Relaxed structures: PbSnO3

Films of PbSnO3 with (110) faces were cut to different thicknesses. Each has the bulk's composition, and bare surfaces. Indices refer to the conventional cell of the ordered crystal (Cmcm). The in-plane lattice was held at the bulk's, and all atoms relaxed.

PbSnO3 (Cmcm), relaxed in r2SCAN:
{"group": "Cmcm", "cell": {"a": 3.206, "b": 11.124, "c": 7.907}, "sites": [["O", "4c", 0, 0.0624, 0.75], ["O", "8f", 0, 0.3806, 0.5343], ["Pb", "4c", 0, 0.2757, 0.25], ["Sn", "4a", 0, 0, 0]]}

PbSnO3 (Cmcm), relaxed in PBEsol:
{"group": "Cmcm", "cell": {"a": 3.208, "b": 11.033, "c": 7.896}, "sites": [["O", "4c", 0, 0.0642, 0.75], ["O", "8f", 0, 0.3789, 0.5359], ["Pb", "4c", 0, 0.2727, 0.25], ["Sn", "4a", 0, 0, 0]]}

The (110) surface of PbSnO3 (Cmcm), 6.2 Å film, relaxed in r2SCAN:
20
Lattice="7.9066 0 0 0 5.7888 0 0 0 18.4465" pbc="T T F"
Pb 6.721 0.901 6.83
O 1.056 1.809 6.834
O 4.479 1.809 6.834
O 2.767 4.245 7.374
O 6.721 3.063 7.601
Sn 0.878 3.47 7.849
Sn 4.657 3.47 7.849
Pb 2.767 0.693 8.045
O 0.419 5.295 8.623
O 5.116 5.295 8.623
O 1.162 2.956 9.823
O 4.372 2.956 9.823
Pb 6.721 1.77 10.402
Sn 0.704 4.782 10.597
Sn 4.831 4.782 10.597
O 2.767 5.188 10.846
O 6.721 4.006 11.072
O 0.526 0.654 11.613
O 5.009 0.654 11.613
Pb 2.767 1.562 11.617

The (110) surface of PbSnO3 (Cmcm), 6.2 Å film, relaxed in PBEsol:
20
Lattice="7.896 0 0 0 5.7452 0 0 0 18.4465" pbc="T T F"
O 0.994 1.799 6.734
O 4.533 1.799 6.734
Pb 6.712 0.808 6.845
O 2.764 4.133 7.388
Pb 2.764 0.621 7.937
O 6.712 2.849 7.906
Sn 0.872 3.371 7.886
Sn 4.655 3.371 7.886
O 0.405 5.251 8.563
O 5.122 5.251 8.563
O 1.174 2.939 9.884
O 4.353 2.939 9.884
Pb 6.712 1.823 10.509
O 2.764 5.34 10.541
Sn 0.707 4.818 10.56
Sn 4.82 4.818 10.56
O 6.712 4.056 11.059
Pb 2.764 1.636 11.602
O 0.585 0.645 11.713
O 4.942 0.645 11.713

The (110) surface of PbSnO3 (Cmcm), 9.3 Å film, relaxed in r2SCAN:
30
Lattice="7.9066 0 0 0 5.7888 0 0 0 21.5453" pbc="T T F"
Pb 6.721 0.94 6.731
O 0.975 1.828 6.782
O 4.56 1.828 6.782
O 2.767 4.171 7.372
O 6.721 3.028 7.736
Sn 0.88 3.446 7.88
Sn 4.655 3.446 7.88
Pb 2.767 0.588 8.043
O 0.501 5.224 8.783
O 5.033 5.224 8.783
O 1.159 2.776 9.801
O 4.376 2.776 9.801
Pb 6.721 1.666 10.15
O 2.767 5.276 10.584
Sn 0.791 4.577 10.773
Sn 4.744 4.577 10.773
O 6.721 3.878 10.961
Pb 2.767 1.699 11.395
O 0.423 0.589 11.745
O 5.112 0.589 11.745
O 1.08 3.931 12.762
O 4.455 3.931 12.762
Pb 6.721 2.778 13.502
Sn 0.701 5.708 13.665
Sn 4.833 5.708 13.665
O 2.767 0.337 13.809
O 6.721 4.983 14.173
O 0.606 1.538 14.763
O 4.928 1.538 14.763
Pb 2.767 2.426 14.814

The (110) surface of PbSnO3 (Cmcm), 9.3 Å film, relaxed in PBEsol:
30
Lattice="7.896 0 0 0 5.7452 0 0 0 21.5453" pbc="T T F"
Pb 6.712 0.87 6.789
O 0.973 1.788 6.764
O 4.554 1.788 6.764
O 2.764 4.145 7.349
O 6.712 2.97 7.77
Sn 0.883 3.406 7.874
Sn 4.645 3.406 7.874
Pb 2.764 0.59 8.049
O 0.489 5.194 8.773
O 5.038 5.194 8.773
O 1.155 2.737 9.801
O 4.372 2.737 9.801
Pb 6.712 1.651 10.139
O 2.764 5.248 10.561
Sn 0.79 4.543 10.773
Sn 4.738 4.543 10.773
O 6.712 3.838 10.985
Pb 2.764 1.69 11.407
O 0.424 0.604 11.744
O 5.103 0.604 11.744
O 1.09 3.891 12.772
O 4.437 3.891 12.772
Pb 6.712 2.751 13.496
Sn 0.697 5.68 13.672
Sn 4.831 5.68 13.672
O 2.764 0.371 13.776
O 6.712 4.941 14.196
O 0.606 1.552 14.781
O 4.921 1.552 14.781
Pb 2.764 2.47 14.756

The (110) surface of PbSnO3 (Cmcm), 12.4 Å film, relaxed in r2SCAN:
40
Lattice="7.9066 0 0 0 5.7888 0 0 0 24.644" pbc="T T F"
Pb 6.721 0.947 6.689
O 0.97 1.825 6.776
O 4.565 1.825 6.776
O 2.767 4.149 7.408
O 6.721 2.979 7.786
Sn 0.874 3.426 7.908
Sn 4.661 3.426 7.908
Pb 2.767 0.566 8.062
O 0.5 5.205 8.824
O 5.034 5.205 8.824
O 1.091 2.719 9.803
O 4.443 2.719 9.803
Pb 6.721 1.56 10.124
O 2.767 5.154 10.579
Sn 0.798 4.513 10.815
Sn 4.736 4.513 10.815
O 6.721 3.83 10.985
Pb 2.767 1.54 11.413
O 0.467 0.478 11.867
O 5.067 0.478 11.867
O 1.114 3.791 12.777
O 4.421 3.791 12.777
Pb 6.721 2.729 13.231
O 2.767 0.439 13.659
Sn 0.783 5.545 13.829
Sn 4.751 5.545 13.829
O 6.721 4.904 14.065
Pb 2.767 2.709 14.52
O 0.49 1.55 14.841
O 5.045 1.55 14.841
O 1.081 4.852 15.82
O 4.454 4.852 15.82
Pb 6.721 3.702 16.583
Sn 0.707 0.843 16.736
Sn 4.827 0.843 16.736
O 2.767 1.29 16.858
O 6.721 0.119 17.236
O 0.611 2.444 17.868
O 4.923 2.444 17.868
Pb 2.767 3.321 17.955

The (110) surface of PbSnO3 (Cmcm), 12.4 Å film, relaxed in PBEsol:
40
Lattice="7.896 0 0 0 5.7452 0 0 0 24.644" pbc="T T F"
O 0.957 1.783 6.745
O 4.57 1.783 6.745
Pb 6.712 0.853 6.757
O 2.764 4.107 7.383
O 6.712 2.886 7.863
Sn 0.878 3.372 7.901
Sn 4.649 3.372 7.901
Pb 2.764 0.552 8.062
O 0.49 5.172 8.796
O 5.037 5.172 8.796
O 1.105 2.682 9.809
O 4.423 2.682 9.809
Pb 6.712 1.564 10.116
O 2.764 5.151 10.538
Sn 0.797 4.494 10.806
Sn 4.731 4.494 10.806
O 6.712 3.802 10.976
Pb 2.764 1.566 11.428
O 0.467 0.493 11.88
O 5.06 0.493 11.88
O 1.112 3.743 12.764
O 4.415 3.743 12.764
Pb 6.712 2.671 13.216
O 2.764 0.434 13.668
Sn 0.783 5.488 13.838
Sn 4.744 5.488 13.838
O 6.712 4.831 14.106
Pb 2.764 2.672 14.528
O 0.475 1.555 14.835
O 5.053 1.555 14.835
O 1.089 4.81 15.848
O 4.438 4.81 15.848
Pb 6.712 3.685 16.582
Sn 0.701 0.864 16.743
Sn 4.826 0.864 16.743
O 2.764 1.35 16.781
O 6.712 0.13 17.261
O 0.622 2.454 17.899
O 4.905 2.454 17.899
Pb 2.764 3.384 17.887
